Relaxed structures: K2NaNbSe4

In K2NaNbSe4, every K atom was replaced by Li, Rb, Ag or Cs. Each began in the structure of K2NaNbSe4, and the atoms and the lattice relaxed within its symmetry.

K2NaNbSe4 (I-42m), relaxed in LDA (GPAW):
{"group": "I-42m", "cell": {"a": 7.79, "c": 7.099}, "sites": [["K", "4c", 0, 0.5, 0], ["Na", "2a", 0, 0, 0], ["Nb", "2b", 0, 0, 0.5], ["Se", "8i", 0.1756, 0.1756, 0.6982]]}

K2NaNbSe4 (I-42m), relaxed in r2SCAN (GPAW):
{"group": "I-42m", "cell": {"a": 8.066, "c": 7.33}, "sites": [["K", "4c", 0, 0.5, 0], ["Na", "2a", 0, 0, 0], ["Nb", "2b", 0, 0, 0.5], ["Se", "8i", 0.1704, 0.1704, 0.6949]]}

K2NaNbSe4 (I-42m), relaxed in MS1 (VASP):
{"group": "I-42m", "cell": {"a": 8.199, "c": 7.388}, "sites": [["K", "4c", 0, 0.5, 0], ["Na", "2a", 0, 0, 0], ["Nb", "2b", 0, 0, 0.5], ["Se", "8i", 0.1676, 0.1676, 0.6943]]}

K2NaNbSe4 (I-42m), relaxed in HISS (our DFT code):
{"group": "I-42m", "cell": {"a": 8.104, "c": 7.369}, "sites": [["K", "4c", 0, 0.5, 0], ["Na", "2a", 0, 0, 0], ["Nb", "2b", 0, 0, 0.5], ["Se", "8i", 0.1686, 0.1686, 0.6923]]}

K2NaNbSe4 (I-42m), relaxed in AM05 (SIESTA):
{"group": "I-42m", "cell": {"a": 8.094, "c": 7.397}, "sites": [["K", "4c", 0, 0.5, 0], ["Na", "2a", 0, 0, 0], ["Nb", "2b", 0, 0, 0.5], ["Se", "8i", 0.1708, 0.1708, 0.6931]]}

Li2NaNbSe4 (I-42m), unstable to distortion according to a learned potential, relaxed in r2SCAN (GPAW) (doubtful: it relaxed to a cell whose proportions differ from the given one's by over 8%):
{"group": "I-42m", "cell": {"a": 6.616, "c": 9.176}, "sites": [["Li", "4c", 0, 0.5, 0], ["Na", "2a", 0, 0, 0], ["Nb", "2b", 0, 0, 0.5], ["Se", "8i", 0.2161, 0.2161, 0.6417]]}

Rb2NaNbSe4 (I-42m), relaxed in r2SCAN (GPAW):
{"group": "I-42m", "cell": {"a": 8.38, "c": 7.35}, "sites": [["Na", "2a", 0, 0, 0], ["Nb", "2b", 0, 0, 0.5], ["Rb", "4c", 0, 0.5, 0], ["Se", "8i", 0.1636, 0.1636, 0.6954]]}

Rb2NaNbSe4 (I-42m), relaxed in MS1 (VASP):
{"group": "I-42m", "cell": {"a": 8.5, "c": 7.409}, "sites": [["Na", "2a", 0, 0, 0], ["Nb", "2b", 0, 0, 0.5], ["Rb", "4c", 0, 0.5, 0], ["Se", "8i", 0.1612, 0.1612, 0.6949]]}

Rb2NaNbSe4 (I-42m), relaxed in HISS (our DFT code):
{"group": "I-42m", "cell": {"a": 8.388, "c": 7.385}, "sites": [["Na", "2a", 0, 0, 0], ["Nb", "2b", 0, 0, 0.5], ["Rb", "4c", 0, 0.5, 0], ["Se", "8i", 0.1625, 0.1625, 0.6928]]}

Rb2NaNbSe4 (I-42m), relaxed in HSE06 (our DFT code):
{"group": "I-42m", "cell": {"a": 8.439, "c": 7.407}, "sites": [["Na", "2a", 0, 0, 0], ["Nb", "2b", 0, 0, 0.5], ["Rb", "4c", 0, 0.5, 0], ["Se", "8i", 0.1621, 0.1621, 0.6932]]}

Cs2NaNbSe4 (I-42m), relaxed in LDA (GPAW):
{"group": "I-42m", "cell": {"a": 8.426, "c": 7.162}, "sites": [["Cs", "4c", 0, 0.5, 0], ["Na", "2a", 0, 0, 0], ["Nb", "2b", 0, 0, 0.5], ["Se", "8i", 0.1615, 0.1615, 0.6977]]}

Cs2NaNbSe4 (I-42m), relaxed in MS1 (VASP):
{"group": "I-42m", "cell": {"a": 8.855, "c": 7.519}, "sites": [["Cs", "4c", 0, 0.5, 0], ["Na", "2a", 0, 0, 0], ["Nb", "2b", 0, 0, 0.5], ["Se", "8i", 0.1541, 0.1541, 0.6933]]}

Cs2NaNbSe4 (I-42m), relaxed in HISS (our DFT code):
{"group": "I-42m", "cell": {"a": 8.731, "c": 7.455}, "sites": [["Cs", "4c", 0, 0.5, 0], ["Na", "2a", 0, 0, 0], ["Nb", "2b", 0, 0, 0.5], ["Se", "8i", 0.1556, 0.1556, 0.6919]]}

Cs2NaNbSe4 (I-42m), relaxed in HSE06 (our DFT code):
{"group": "I-42m", "cell": {"a": 8.788, "c": 7.492}, "sites": [["Cs", "4c", 0, 0.5, 0], ["Na", "2a", 0, 0, 0], ["Nb", "2b", 0, 0, 0.5], ["Se", "8i", 0.1551, 0.1551, 0.692]]}

Cs2NaNbSe4 (I-42m), relaxed in AM05 (SIESTA):
{"group": "I-42m", "cell": {"a": 8.732, "c": 7.506}, "sites": [["Cs", "4c", 0, 0.5, 0], ["Na", "2a", 0, 0, 0], ["Nb", "2b", 0, 0, 0.5], ["Se", "8i", 0.1573, 0.1573, 0.6921]]}

Ag2NaNbSe4 (I-42m), held on the lattice of K2NaNbSe4, relaxed in PBEsol (our DFT code):
{"group": "I-42m", "cell": {"a": 7.968, "c": 7.275}, "sites": [["Ag", "4c", 0, 0.5, 0], ["Na", "2a", 0, 0, 0], ["Nb", "2b", 0, 0, 0.5], ["Se", "8i", 0.1823, 0.1823, 0.6815]]}

Ag2NaNbSe4 (I-42m), held on the lattice of K2NaNbSe4, relaxed in r2SCAN (GPAW):
{"group": "I-42m", "cell": {"a": 8.067, "c": 7.33}, "sites": [["Ag", "4c", 0, 0.5, 0], ["Na", "2a", 0, 0, 0], ["Nb", "2b", 0, 0, 0.5], ["Se", "8i", 0.178, 0.178, 0.6838]]}

Ag2NaNbSe4 (I-42m), held on the lattice of K2NaNbSe4, relaxed in MS1 (VASP):
{"group": "I-42m", "cell": {"a": 8.2, "c": 7.389}, "sites": [["Ag", "4c", 0, 0.5, 0], ["Na", "2a", 0, 0, 0], ["Nb", "2b", 0, 0, 0.5], ["Se", "8i", 0.1747, 0.1747, 0.684]]}

Ag2NaNbSe4 (I-42m), held on the lattice of K2NaNbSe4, relaxed in HISS (our DFT code):
{"group": "I-42m", "cell": {"a": 8.105, "c": 7.369}, "sites": [["Ag", "4c", 0, 0.5, 0], ["Na", "2a", 0, 0, 0], ["Nb", "2b", 0, 0, 0.5], ["Se", "8i", 0.1753, 0.1753, 0.6824]]}

Ag2NaNbSe4 (I-42m), held on the lattice of K2NaNbSe4, relaxed in HSE06 (our DFT code):
{"group": "I-42m", "cell": {"a": 8.145, "c": 7.384}, "sites": [["Ag", "4c", 0, 0.5, 0], ["Na", "2a", 0, 0, 0], ["Nb", "2b", 0, 0, 0.5], ["Se", "8i", 0.1752, 0.1752, 0.683]]}
